Relaxed structures: HfPt4S2Se8

One point defect at a time was put into HfPt4S2Se8: S vacancy; Se vacancy (site 4 of 4); Li interstitial. The perfect cell has 45 atoms. Its lattice was held, and the atoms relaxed.

A neutral S vacancy in HfPt4S2Se8 (P-3m1), 45-atom cell, relaxed in r2SCAN+D3(BJ):
{"group": "P31m", "cell": {"a": 6.389, "c": 27.402}, "sites": [["Hf", "3c", 0, 0.3335, 0.0032], ["Pt", "3c", 0, 0.3333, 0.7962], ["Pt", "3c", 0, 0.3334, 0.5967], ["Pt", "3c", 0, 0.3339, 0.3976], ["Pt", "3c", 0, 0.3351, 0.2071], ["S", "2b", "1/3", "2/3", 0.164], ["S", "3c", 0, 0.6667, 0.8394], ["Se", "1a", 0, 0, 0.3488], ["Se", "1a", 0, 0, 0.5484], ["Se", "1a", 0, 0, 0.749], ["Se", "1a", 0, 0, 0.9454], ["Se", "2b", "1/3", "2/3", 0.3498], ["Se", "2b", "1/3", "2/3", 0.5485], ["Se", "2b", "1/3", "2/3", 0.749], ["Se", "2b", "1/3", "2/3", 0.9454], ["Se", "3c", 0, 0.6667, 0.6449], ["Se", "3c", 0, 0.6673, 0.0611], ["Se", "3c", 0, 0.6673, 0.4458], ["Se", "3c", 0, 0.6795, 0.2525]]}

A neutral S vacancy in HfPt4S2Se8 (P-3m1), 45-atom cell, relaxed in rVV10:
{"group": "P31m", "cell": {"a": 6.533, "c": 27.027}, "sites": [["Hf", "3c", 0, 0.3335, 0.0023], ["Pt", "3c", 0, 0.3334, 0.7949], ["Pt", "3c", 0, 0.3336, 0.5971], ["Pt", "3c", 0, 0.3344, 0.3994], ["Pt", "3c", 0, 0.3356, 0.2069], ["S", "2b", "1/3", "2/3", 0.1628], ["S", "3c", 0, 0.6667, 0.8394], ["Se", "1a", 0, 0, 0.3483], ["Se", "1a", 0, 0, 0.547], ["Se", "1a", 0, 0, 0.7462], ["Se", "1a", 0, 0, 0.9431], ["Se", "2b", "1/3", "2/3", 0.35], ["Se", "2b", "1/3", "2/3", 0.5473], ["Se", "2b", "1/3", "2/3", 0.7462], ["Se", "2b", "1/3", "2/3", 0.9431], ["Se", "3c", 0, 0.6668, 0.6469], ["Se", "3c", 0, 0.6672, 0.0615], ["Se", "3c", 0, 0.6681, 0.4492], ["Se", "3c", 0, 0.6822, 0.254]]}

A neutral Se vacancy (site 4 of 4) in HfPt4S2Se8 (P-3m1), 45-atom cell, relaxed in r2SCAN+D3(BJ):
{"group": "P31m", "cell": {"a": 6.389, "c": 27.402}, "sites": [["Hf", "3c", 0, 0.3334, 0.9982], ["Pt", "3c", 0, 0.3281, 0.5994], ["Pt", "3c", 0, 0.3333, 0.2064], ["Pt", "3c", 0, 0.3337, 0.7905], ["Pt", "3c", 0, 0.3342, 0.4066], ["S", "1a", 0, 0, 0.1633], ["S", "2b", "1/3", "2/3", 0.1632], ["S", "3c", 0, 0.6667, 0.8336], ["Se", "1a", 0, 0, 0.359], ["Se", "1a", 0, 0, 0.7427], ["Se", "1a", 0, 0, 0.9402], ["Se", "2b", "1/3", "2/3", 0.3582], ["Se", "2b", "1/3", "2/3", 0.551], ["Se", "2b", "1/3", "2/3", 0.7436], ["Se", "2b", "1/3", "2/3", 0.9402], ["Se", "3c", 0, 0.6667, 0.056], ["Se", "3c", 0, 0.6668, 0.2537], ["Se", "3c", 0, 0.6695, 0.455], ["Se", "3c", 0, 0.6733, 0.6452]]}

A neutral Se vacancy (site 4 of 4) in HfPt4S2Se8 (P-3m1), 45-atom cell, relaxed in rVV10:
{"group": "P31m", "cell": {"a": 6.533, "c": 27.027}, "sites": [["Hf", "3c", 0, 0.3335, 0.999], ["Pt", "3c", 0, 0.3279, 0.5986], ["Pt", "3c", 0, 0.3334, 0.207], ["Pt", "3c", 0, 0.334, 0.7914], ["Pt", "3c", 0, 0.3345, 0.4048], ["S", "1a", 0, 0, 0.1626], ["S", "2b", "1/3", "2/3", 0.1625], ["S", "3c", 0, 0.6673, 0.8357], ["Se", "1a", 0, 0, 0.3558], ["Se", "1a", 0, 0, 0.7418], ["Se", "1a", 0, 0, 0.9396], ["Se", "2b", "1/3", "2/3", 0.3548], ["Se", "2b", "1/3", "2/3", 0.5488], ["Se", "2b", "1/3", "2/3", 0.743], ["Se", "2b", "1/3", "2/3", 0.9397], ["Se", "3c", 0, 0.6667, 0.2557], ["Se", "3c", 0, 0.6668, 0.0581], ["Se", "3c", 0, 0.6695, 0.4549], ["Se", "3c", 0, 0.6757, 0.6461]]}

A neutral Li interstitial in HfPt4S2Se8 (P-3m1), 45-atom cell, relaxed in r2SCAN+D3(BJ):
{"group": "P31m", "cell": {"a": 6.389, "c": 27.402}, "sites": [["Hf", "1a", 0, 0, 0.9939], ["Hf", "2b", "1/3", "2/3", 0.9956], ["Li", "1a", 0, 0, 0.1121], ["Pt", "1a", 0, 0, 0.2125], ["Pt", "1a", 0, 0, 0.4034], ["Pt", "1a", 0, 0, 0.5976], ["Pt", "1a", 0, 0, 0.7919], ["Pt", "2b", "1/3", "2/3", 0.2107], ["Pt", "2b", "1/3", "2/3", 0.4033], ["Pt", "2b", "1/3", "2/3", 0.5976], ["Pt", "2b", "1/3", "2/3", 0.7919], ["S", "3c", 0, 0.3333, 0.835], ["S", "3c", 0, 0.668, 0.1676], ["Se", "3c", 0, 0.3333, 0.6457], ["Se", "3c", 0, 0.3336, 0.4515], ["Se", "3c", 0, 0.3339, 0.0542], ["Se", "3c", 0, 0.3363, 0.2586], ["Se", "3c", 0, 0.665, 0.9379], ["Se", "3c", 0, 0.6666, 0.7449], ["Se", "3c", 0, 0.6667, 0.5495], ["Se", "3c", 0, 0.6671, 0.3553]]}

A neutral Li interstitial in HfPt4S2Se8 (P-3m1), 45-atom cell, relaxed in rVV10:
{"group": "P31m", "cell": {"a": 6.533, "c": 27.027}, "sites": [["Hf", "1a", 0, 0, 0.9927], ["Hf", "2b", "1/3", "2/3", 0.995], ["Li", "1a", 0, 0, 0.1127], ["Pt", "1a", 0, 0, 0.2134], ["Pt", "1a", 0, 0, 0.4046], ["Pt", "1a", 0, 0, 0.5976], ["Pt", "1a", 0, 0, 0.7907], ["Pt", "2b", "1/3", "2/3", 0.2115], ["Pt", "2b", "1/3", "2/3", 0.4045], ["Pt", "2b", "1/3", "2/3", 0.5976], ["Pt", "2b", "1/3", "2/3", 0.7907], ["S", "3c", 0, 0.3333, 0.835], ["S", "3c", 0, 0.6672, 0.1671], ["Se", "3c", 0, 0.3333, 0.6473], ["Se", "3c", 0, 0.3335, 0.4543], ["Se", "3c", 0, 0.334, 0.0548], ["Se", "3c", 0, 0.3362, 0.261], ["Se", "3c", 0, 0.6647, 0.9359], ["Se", "3c", 0, 0.6666, 0.7422], ["Se", "3c", 0, 0.6667, 0.5479], ["Se", "3c", 0, 0.667, 0.3547]]}
